PtGeNi2Si4 (P2/m)

PtGeNi2Si4 was modelled from PtPdNi2Si4 (Pm; itself made from NiSi by substitution) by replacing Pd by Ge.

PBE: plane-wave DFT (VASP), gave the structure
SevenNet-l3i5: machine-learned potential, relaxed for itself

Computing times, on virtual CPUs of a shared server
Method | k-points | One run
PBE (VASP) | 7×10×6 | 1.8 min on 2 CPUs
SevenNet-l3i5 | n/a | under 1 s on 1 CPU
One run is the wall time to compute the 8-atom cell from scratch, at fixed geometry with those k-points, plus any analysis of its bands, orbitals and charges, which differs between methods.

The density of states is a broadened average over interpolated bands, and can be 20% or more from the value at the Fermi level itself. The properties listed below are for a state with no moment on Ni.

Monoclinic, P2/m (No. 10), with a = 4.965 Å, b = 3.638 Å, c = 6.555 Å, β = 91.8°
Si 2n (0.684, 1/2, 0.185), 2m (0.290, 0, 0.336)
Ni 1d (1/2, 0, 0), 1h (1/2, 1/2, 1/2)
Ge 1a (0, 0, 0)
Pt 1f (0, 1/2, 1/2)

Property | Method and value
Formation energy (eV/atom) | PBE gives −0.264, SevenNet-l3i5 gives −0.314
Volume per atom (Å³) | PBE gives 14.79, SevenNet-l3i5 gives 14.63
Bulk modulus (GPa) | SevenNet-l3i5 gives 141
Density of states at E_F (states/eV per atom) | PBE gives 0.36

It has no band gap in PBE.

At 0 K, SevenNet-l3i5 finds it unstable, with imaginary vibration in a supercell of 64 atoms (down to 34i cm⁻¹).